Relaxed structures: Hf3S5Te

In Hf3S5Te, every Hf atom was replaced by Ti, Ge, Mo or Sn. Each began in the structure of Hf3S5Te, and the atoms and the lattice relaxed within its symmetry.

Hf3S5Te (P31m), relaxed in r2SCAN+rVV10 (our DFT code):
{"group": "P31m", "cell": {"a": 6.38, "c": 6.237}, "sites": [["Hf", "3c", 0, 0.3408, 0.01], ["S", "2b", "1/3", "2/3", 0.7806], ["S", "3c", 0, 0.6718, 0.2335], ["Te", "1a", 0, 0, 0.7082]]}

Hf3S5Te (P31m), relaxed in LDA (VASP):
{"group": "P31m", "cell": {"a": 6.244, "c": 6.023}, "sites": [["Hf", "3c", 0, 0.341, 0.0105], ["S", "2b", "1/3", "2/3", 0.7707], ["S", "3c", 0, 0.6722, 0.2432], ["Te", "1a", 0, 0, 0.6974]]}

Hf3S5Te (P31m), relaxed in vdW-DF-C09 (SIESTA):
{"group": "P31m", "cell": {"a": 6.3, "c": 6.01}, "sites": [["Hf", "3c", 0, 0.3415, 0.0104], ["S", "2b", "1/3", "2/3", 0.767], ["S", "3c", 0, 0.6712, 0.246], ["Te", "1a", 0, 0, 0.6968]]}

Ti3S5Te (P31m), relaxed in r2SCAN+rVV10 (our DFT code):
{"group": "P31m", "cell": {"a": 6.0, "c": 6.075}, "sites": [["S", "2b", "1/3", "2/3", 0.7772], ["S", "3c", 0, 0.673, 0.2337], ["Te", "1a", 0, 0, 0.7079], ["Ti", "3c", 0, 0.3436, 0.0122]]}

Ti3S5Te (P31m), relaxed in rVV10 (our DFT code):
{"group": "P31m", "cell": {"a": 6.049, "c": 6.067}, "sites": [["S", "2b", "1/3", "2/3", 0.7731], ["S", "3c", 0, 0.6731, 0.2371], ["Te", "1a", 0, 0, 0.7028], ["Ti", "3c", 0, 0.3446, 0.0132]]}

Ti3S5Te (P31m), relaxed in LDA (VASP):
{"group": "P31m", "cell": {"a": 5.837, "c": 5.737}, "sites": [["S", "2b", "1/3", "2/3", 0.7596], ["S", "3c", 0, 0.6738, 0.2508], ["Te", "1a", 0, 0, 0.6919], ["Ti", "3c", 0, 0.3449, 0.0122]]}

Ge3S5Te (P31m), relaxed in rVV10 (our DFT code):
{"group": "P31m", "cell": {"a": 6.209, "c": 5.94}, "sites": [["Ge", "3c", 0, 0.3481, 0.006], ["S", "2b", "1/3", "2/3", 0.771], ["S", "3c", 0, 0.6641, 0.2431], ["Te", "1a", 0, 0, 0.7106]]}

Ge3S5Te (P31m), relaxed in LDA (VASP):
{"group": "P31m", "cell": {"a": 6.021, "c": 5.808}, "sites": [["Ge", "3c", 0, 0.3457, 0.0063], ["S", "2b", "1/3", "2/3", 0.7698], ["S", "3c", 0, 0.666, 0.2446], ["Te", "1a", 0, 0, 0.7078]]}

Mo3S5Te (P31m), unstable to distortion according to a learned potential, relaxed in rVV10 (our DFT code):
{"group": "P31m", "cell": {"a": 5.81, "c": 6.309}, "sites": [["Mo", "3c", 0, 0.2881, 0.0072], ["S", "2b", "1/3", "2/3", 0.7813], ["S", "3c", 0, 0.6594, 0.2476], ["Te", "1a", 0, 0, 0.6729]]}

Mo3S5Te (P31m), unstable to distortion according to a learned potential, relaxed in LDA (VASP):
{"group": "P31m", "cell": {"a": 5.597, "c": 6.085}, "sites": [["Mo", "3c", 0, 0.2963, 0.0073], ["S", "2b", "1/3", "2/3", 0.7707], ["S", "3c", 0, 0.659, 0.2559], ["Te", "1a", 0, 0, 0.669]]}

Sn3S5Te (P31m), relaxed in r2SCAN+rVV10 (our DFT code):
{"group": "P31m", "cell": {"a": 6.47, "c": 6.213}, "sites": [["S", "2b", "1/3", "2/3", 0.7739], ["S", "3c", 0, 0.6668, 0.2404], ["Sn", "3c", 0, 0.3413, 0.0063], ["Te", "1a", 0, 0, 0.7122]]}

Sn3S5Te (P31m), relaxed in LDA (VASP):
{"group": "P31m", "cell": {"a": 6.438, "c": 5.874}, "sites": [["S", "2b", "1/3", "2/3", 0.7601], ["S", "3c", 0, 0.6664, 0.2552], ["Sn", "3c", 0, 0.3416, 0.0063], ["Te", "1a", 0, 0, 0.6954]]}

Sn3S5Te (P31m), relaxed in vdW-DF-C09 (SIESTA) (doubtful: it relaxed to a cell whose proportions differ from the given one's by over 8%):
{"group": "P31m", "cell": {"a": 6.55, "c": 5.805}, "sites": [["S", "2b", "1/3", "2/3", 0.7507], ["S", "3c", 0, 0.6652, 0.2632], ["Sn", "3c", 0, 0.3422, 0.0061], ["Te", "1a", 0, 0, 0.6909]]}

Mo3S5Te (P31m), held on the lattice of Hf3S5Te, relaxed in r2SCAN+rVV10 (our DFT code):
{"group": "P31m", "cell": {"a": 6.381, "c": 6.237}, "sites": [["Mo", "3c", 0, 0.3957, 0.0044], ["S", "2b", "1/3", "2/3", 0.7717], ["S", "3c", 0, 0.6835, 0.2239], ["Te", "1a", 0, 0, 0.7717]]}

Mo3S5Te (P31m), held on the lattice of Hf3S5Te, relaxed in rVV10 (our DFT code):
{"group": "P31m", "cell": {"a": 6.445, "c": 6.2}, "sites": [["Mo", "3c", 0, 0.3954, 0.0057], ["S", "2b", "1/3", "2/3", 0.7672], ["S", "3c", 0, 0.6857, 0.2284], ["Te", "1a", 0, 0, 0.7633]]}

Mo3S5Te (P31m), held on the lattice of Hf3S5Te, relaxed in LDA (VASP):
{"group": "P31m", "cell": {"a": 6.244, "c": 6.025}, "sites": [["Mo", "3c", 0, 0.3949, 0.0087], ["S", "2b", "1/3", "2/3", 0.7645], ["S", "3c", 0, 0.6953, 0.2275], ["Te", "1a", 0, 0, 0.7626]]}
